Relaxed structures: TaTiS2Se2

Sheets with different numbers of (100) layers were taken from layered TaTiS2Se2, stacked as in the bulk. Indices refer to the conventional cell of the ordered crystal (C2/m). Each sheet stands free in vacuum, and its atoms and in-plane lattice relaxed.

A sheet of TaTiS2Se2 (C2/m), 1 layer, relaxed in PBE+D3(BJ) (GPAW):
6
Lattice="5.9216 0 0 0 3.4065 0 0 0 16.2605" pbc="T T F"
Se 1.991 0 6.487
S 4.91 1.703 6.665
Ta 0 0 8.13
Ti 2.961 1.703 8.13
S 1.012 1.703 9.595
Se 3.931 0 9.773

A sheet of TaTiS2Se2 (C2/m), 2 layers, relaxed in PBE+D3(BJ) (GPAW):
12
Lattice="5.9095 0 0 0 3.4027 0 0 0 22.1492" pbc="T T F"
Se 1.991 0 6.471
S 4.907 1.701 6.654
Ta 0.009 0 8.124
Ti 2.959 1.701 8.119
S 1.015 1.701 9.592
Se 3.919 0 9.747
Se 5.014 1.701 12.402
S 2.009 0 12.557
Ti 0.065 0 14.031
Ta 3.014 1.701 14.025
S 4.026 0 15.495
Se 1.033 1.701 15.678
